Relaxed structures: InGa5Al2As8

Hydrostatic pressure was applied to InGa5Al2As8. The atoms and the lattice relaxed at each pressure.

InGa5Al2As8 (C2), at 1.5 GPa, relaxed in HSE06:
{"group": "C2", "cell": {"a": 8.059, "b": 11.383, "c": 8.061, "beta": 90.0}, "sites": [["Al", "4c", 0.2495, 0.2499, 0.2465], ["As", "4c", 0.0001, 0.3751, 0.2501], ["As", "4c", 0.0004, 0.8696, 0.7626], ["As", "4c", 0.2392, 0.6323, 0.5], ["As", "4c", 0.2483, 0.1231, 0.0005], ["Ga", "2a", 0, 0.4998, 0], ["Ga", "2a", 0, 0.9997, 0], ["Ga", "2b", 0, 0.5006, 0.5], ["Ga", "4c", 0.2497, 0.25, 0.7542], ["In", "2b", 0, 0.9999, 0.5]]}

InGa5Al2As8 (C2), at 1.5 GPa, relaxed in PBEsol:
{"group": "C2", "cell": {"a": 8.031, "b": 11.337, "c": 8.033, "beta": 90.0}, "sites": [["Al", "4c", 0.2492, 0.2501, 0.2535], ["As", "4c", 0, 0.6305, 0.263], ["As", "4c", 0.0005, 0.1247, 0.7501], ["As", "4c", 0.2389, 0.8676, 0.0007], ["As", "4c", 0.2482, 0.3771, 0.4999], ["Ga", "2a", 0, 0.9994, 0], ["Ga", "2b", 0, 0.0001, 0.5], ["Ga", "2b", 0, 0.5002, 0.5], ["Ga", "4c", 0.2495, 0.25, 0.7455], ["In", "2a", 0, 0.5002, 0]]}

InGa5Al2As8 (C2), at 1.5 GPa, relaxed in r2SCAN:
{"group": "C2", "cell": {"a": 8.044, "b": 11.36, "c": 8.046, "beta": 90.0}, "sites": [["Al", "4c", 0.2495, 0.2499, 0.2464], ["As", "4c", 0.0002, 0.3752, 0.7499], ["As", "4c", 0.0002, 0.8694, 0.7631], ["As", "4c", 0.2388, 0.6325, 0.4997], ["As", "4c", 0.2482, 0.1229, 0.0003], ["Ga", "2a", 0, 0.4999, 0], ["Ga", "2a", 0, 0.9996, 0], ["Ga", "2b", 0, 0.5007, 0.5], ["Ga", "4c", 0.2497, 0.25, 0.7544], ["In", "2b", 0, 0.9998, 0.5]]}

InGa5Al2As8 (C2), at 3 GPa, relaxed in HSE06:
{"group": "C2", "cell": {"a": 8.01, "b": 11.312, "c": 8.011, "beta": 90.0}, "sites": [["Al", "4c", 0.2494, 0.2499, 0.2465], ["As", "4c", 0, 0.3751, 0.2501], ["As", "4c", 0.0004, 0.8695, 0.7627], ["As", "4c", 0.2391, 0.6324, 0.4999], ["As", "4c", 0.2483, 0.1231, 0.0005], ["Ga", "2a", 0, 0.4999, 0], ["Ga", "2a", 0, 0.9998, 0], ["Ga", "2b", 0, 0.5005, 0.5], ["Ga", "4c", 0.2495, 0.25, 0.7543], ["In", "2b", 0, 0.9998, 0.5]]}

InGa5Al2As8 (C2), at 3 GPa, relaxed in PBEsol:
{"group": "C2", "cell": {"a": 7.98, "b": 11.264, "c": 7.982, "beta": 90.0}, "sites": [["Al", "4c", 0.249, 0.2501, 0.2535], ["As", "4c", 0, 0.6307, 0.2632], ["As", "4c", 0.0006, 0.1246, 0.7501], ["As", "4c", 0.2388, 0.8675, 0.0008], ["As", "4c", 0.2482, 0.3772, 0.4999], ["Ga", "2a", 0, 0.9995, 0], ["Ga", "2b", 0, 0.5001, 0.5], ["Ga", "2b", 0, 0, 0.5], ["Ga", "4c", 0.2493, 0.25, 0.7454], ["In", "2a", 0, 0.5003, 0]]}

InGa5Al2As8 (C2), at 3 GPa, relaxed in r2SCAN:
{"group": "C2", "cell": {"a": 7.995, "b": 11.289, "c": 7.997, "beta": 90.0}, "sites": [["Al", "4c", 0.2493, 0.2499, 0.2464], ["As", "4c", 0.0002, 0.8693, 0.7633], ["As", "4c", 0.0002, 0.3752, 0.7499], ["As", "4c", 0.2388, 0.6326, 0.4996], ["As", "4c", 0.2482, 0.1229, 0.0003], ["Ga", "2a", 0, 0.4999, 0], ["Ga", "2a", 0, 0.9997, 0], ["Ga", "2b", 0, 0.5006, 0.5], ["Ga", "4c", 0.2495, 0.25, 0.7545], ["In", "2b", 0, 0.9997, 0.5]]}

InGa5Al2As8 (C2), at 4.5 GPa, relaxed in HSE06:
{"group": "C2", "cell": {"a": 7.964, "b": 11.246, "c": 7.966, "beta": 90.0}, "sites": [["Al", "4c", 0.2492, 0.2499, 0.2465], ["As", "4c", 0, 0.3752, 0.2501], ["As", "4c", 0.0004, 0.8694, 0.7629], ["As", "4c", 0.239, 0.6325, 0.4998], ["As", "4c", 0.2483, 0.1231, 0.0006], ["Ga", "2a", 0, 0.4999, 0], ["Ga", "2a", 0, 0.9999, 0], ["Ga", "2b", 0, 0.5004, 0.5], ["Ga", "4c", 0.2494, 0.25, 0.7544], ["In", "2b", 0, 0.9997, 0.5]]}

InGa5Al2As8 (C2), at 4.5 GPa, relaxed in PBEsol:
{"group": "C2", "cell": {"a": 7.933, "b": 11.196, "c": 7.935, "beta": 90.0}, "sites": [["Al", "4c", 0.2488, 0.2501, 0.2535], ["As", "4c", 0, 0.6308, 0.7367], ["As", "4c", 0.0006, 0.1245, 0.7501], ["As", "4c", 0.2387, 0.8674, 0.0008], ["As", "4c", 0.2482, 0.3772, 0.4999], ["Ga", "2a", 0, 0.9996, 0], ["Ga", "2b", 0, 0.5001, 0.5], ["Ga", "2b", 0, 0.9999, 0.5], ["Ga", "4c", 0.2491, 0.25, 0.7454], ["In", "2a", 0, 0.5005, 0]]}

InGa5Al2As8 (C2), at 4.5 GPa, relaxed in r2SCAN:
{"group": "C2", "cell": {"a": 7.95, "b": 11.224, "c": 7.952, "beta": 90.0}, "sites": [["Al", "4c", 0.2491, 0.2501, 0.2535], ["As", "4c", 0.0002, 0.6308, 0.7366], ["As", "4c", 0.0002, 0.1247, 0.7501], ["As", "4c", 0.2387, 0.8673, 0.0005], ["As", "4c", 0.2481, 0.3771, 0.4996], ["Ga", "2a", 0, 0.9994, 0], ["Ga", "2b", 0, 0.5002, 0.5], ["Ga", "2b", 0, 0, 0.5], ["Ga", "4c", 0.2493, 0.25, 0.7454], ["In", "2a", 0, 0.5004, 0]]}
